Relaxed structures: NbRu3Al2

Films of NbRu3Al2 with (010) faces were cut to different thicknesses. Each has the bulk's composition, and bare surfaces. Indices refer to the conventional cell of the ordered crystal (Cmmm). On the cubic axes of the simpler crystal in which Al and Nb aren't told apart, (010) is of the type {110}. The in-plane lattice was held at the bulk's, and all atoms relaxed.

The (010) surface of NbRu3Al2 (Cmmm), 6.4 Å film, relaxed in PBEsol (VASP):
6
Lattice="3.0717 0 0 0 4.2861 0 0 0 17.2971" pbc="T T F"
Al 0 0 6.511
Ru 1.536 2.143 6.574
Ru 1.536 0 8.649
Nb 0 2.143 8.649
Ru 1.536 2.143 10.723
Al 0 0 10.786

The (010) surface of NbRu3Al2 (Cmmm), 12.7 Å film, relaxed in PBEsol (VASP):
12
Lattice="3.0717 0 0 0 4.2861 0 0 0 23.665" pbc="T T F"
Al 0 0 6.515
Ru 1.536 2.143 6.569
Nb 0 2.143 8.632
Ru 1.536 0 8.652
Al 0 0 10.776
Ru 1.536 2.143 10.801
Ru 1.536 0 12.864
Al 0 2.143 12.889
Nb 0 0 15.033
Ru 1.536 2.143 15.013
Ru 1.536 0 17.096
Al 0 2.143 17.15

The (010) surface of NbRu3Al2 (Cmmm), 19.1 Å film, relaxed in PBEsol (VASP):
18
Lattice="3.0717 0 0 0 4.2861 0 0 0 30.0328" pbc="T T F"
Al 0 0 6.516
Ru 1.536 2.143 6.577
Nb 0 2.143 8.636
Ru 1.536 0 8.655
Al 0 0 10.772
Ru 1.536 2.143 10.81
Ru 1.536 0 12.87
Al 0 2.143 12.893
Nb 0 0 15.016
Ru 1.536 2.143 15.016
Al 0 2.143 17.139
Ru 1.536 0 17.163
Ru 1.536 2.143 19.222
Al 0 0 19.261
Ru 1.536 0 21.377
Nb 0 2.143 21.397
Al 0 0 23.516
Ru 1.536 2.143 23.456
